Relaxed structures: Zr2TiMnS6

In Zr2TiMnS6, one Mn atom in 4 was replaced by Fe, Co or Cd. All runs used one cell of 40 atoms, in which the atoms and the lattice relaxed.

Zr2TiMnS6 (R3), spin-polarized, relaxed in PBEsol:
{"group": "R3", "cell": {"a": 6.148, "c": 17.374}, "sites": [["Mn", "3a", 0, 0, 0.9979], ["S", "9b", 0.004, 0.6496, 0.245], ["S", "9b", 0.0161, 0.3358, 0.0781], ["Ti", "3a", 0, 0, 0.4951], ["Zr", "3a", 0, 0, 0.3201], ["Zr", "3a", 0, 0, 0.8228]]}

Fe substituting for Mn in Zr2TiMnS6 (R3), 1 in 4, spin-polarized, relaxed in PBEsol:
{"group": "R3", "cell": {"a": 12.263, "c": 17.353}, "sites": [["Fe", "3a", 0, 0, 0.9943], ["Mn", "9b", 0.0002, 0.4982, 0.9988], ["S", "9b", 0.0028, 0.3265, 0.7452], ["S", "9b", 0.004, 0.8276, 0.7428], ["S", "9b", 0.0078, 0.8417, 0.4127], ["S", "9b", 0.0104, 0.667, 0.9121], ["S", "9b", 0.0178, 0.1712, 0.9115], ["S", "9b", 0.1587, 0.4895, 0.9125], ["S", "9b", 0.1609, 0.1573, 0.0777], ["S", "9b", 0.1651, 0.0051, 0.5788], ["Ti", "3a", 0, 0, 0.4983], ["Ti", "9b", 0.1654, 0.8281, 0.8274], ["Zr", "3a", 0, 0, 0.3213], ["Zr", "3a", 0, 0, 0.8221], ["Zr", "9b", 0.1661, 0.3335, 0.1564], ["Zr", "9b", 0.1721, 0.3446, 0.6526]]}

Co substituting for Mn in Zr2TiMnS6 (R3), 1 in 4, spin-polarized, relaxed in PBEsol:
{"group": "R3", "cell": {"a": 12.252, "c": 17.347}, "sites": [["Co", "3a", 0, 0, 0.9922], ["Mn", "9b", 0.0003, 0.4975, 0.9994], ["S", "9b", 0.0001, 0.6768, 0.2459], ["S", "9b", 0.0028, 0.3264, 0.7456], ["S", "9b", 0.0046, 0.8277, 0.7425], ["S", "9b", 0.0076, 0.8418, 0.4132], ["S", "9b", 0.0186, 0.1708, 0.9114], ["S", "9b", 0.1585, 0.4888, 0.9132], ["S", "9b", 0.1592, 0.1556, 0.0772], ["S", "9b", 0.166, 0.0051, 0.5785], ["Ti", "3a", 0, 0, 0.4991], ["Ti", "9b", 0.1651, 0.8262, 0.8274], ["Zr", "3a", 0, 0, 0.3214], ["Zr", "3a", 0, 0, 0.8215], ["Zr", "9b", 0.0024, 0.5017, 0.8226], ["Zr", "9b", 0.1714, 0.3452, 0.6522]]}

Cd substituting for Mn in Zr2TiMnS6 (R3), 1 in 4, spin-polarized, relaxed in PBEsol:
{"group": "R3", "cell": {"a": 12.378, "c": 17.451}, "sites": [["Cd", "3a", 0, 0, 0.0099], ["Mn", "9b", 0.1662, 0.8326, 0.3312], ["S", "9b", 0.0004, 0.1694, 0.9081], ["S", "9b", 0.0034, 0.3294, 0.7425], ["S", "9b", 0.0066, 0.8419, 0.4103], ["S", "9b", 0.0111, 0.6692, 0.9115], ["S", "9b", 0.158, 0.4902, 0.9101], ["S", "9b", 0.1581, 0.6755, 0.7454], ["S", "9b", 0.1619, 0.011, 0.5789], ["S", "9b", 0.1621, 0.6683, 0.4138], ["Ti", "3a", 0, 0, 0.4913], ["Ti", "9b", 0.0032, 0.4978, 0.4962], ["Zr", "3a", 0, 0, 0.3192], ["Zr", "3a", 0, 0, 0.8252], ["Zr", "9b", 0.0123, 0.5086, 0.3202], ["Zr", "9b", 0.1669, 0.3376, 0.157]]}
